Orthorhombic Co2Ni2SnSi7 from first principles

This crystal was derived from CoNiSi4 (P4/mmm; itself made from NiSi2 by substitution) by replacing 12.5% of the Si by Ge in an ordered pattern, then replacing Ge by Sn.

PBE: plane-wave DFT, gave the structure
PET-OMat-S: machine-learned potential, relaxed for itself
r2SCAN: meta-GGA DFT, relaxed for itself

Computing times, on virtual CPUs of a shared Intel Xeon (Granite Rapids) server
Method | k-points | One run
PBE | 7×7×7 | 1.8 min on 2 CPUs
r2SCAN | 7×7×7 | 1.9 min on 1 CPU
PET-OMat-S | n/a | under 1 s on 1 CPU
One run is the wall time to compute the 12-atom cell from scratch, at fixed geometry with those k-points, plus any analysis of its bands, orbitals and charges, which differs between methods.

The density of states is a broadened average over interpolated bands, and can be 20% or more from the value at the Fermi level itself. The properties listed below are for a state with no moment on Co or Ni.

Formation energy (eV/atom): PBE gives −0.323, PET-OMat-S gives −0.320, r2SCAN gives −0.293
Volume per atom (Å³): PBE gives 13.98, PET-OMat-S gives 13.89, r2SCAN gives 13.54
Bulk modulus (GPa): PET-OMat-S gives 149
Density of states within 0.4 eV of E_F (states/eV per atom): PBE gives 0.23, r2SCAN gives 0.19

It has no band gap in PBE.

At 0 K, PET-OMat-S finds no imaginary vibration at the zone centre.

The crystal is orthorhombic, Fmm2 (No. 42), with a = 7.795 Å, b = 7.802 Å, c = 11.038 Å. Its sites are Sn 4a (0, 0, 0.3734); Si 4a (0, 0, 0.8783), 4a (0, 0, 0.6247), 4a (0, 0, 0.1201), 8b (1/4, 1/4, 0.1228), 8b (1/4, 1/4, 0.3785); Co 8d (0.240, 0, 0.0054); Ni 8c (0, 0.263, 0.2449).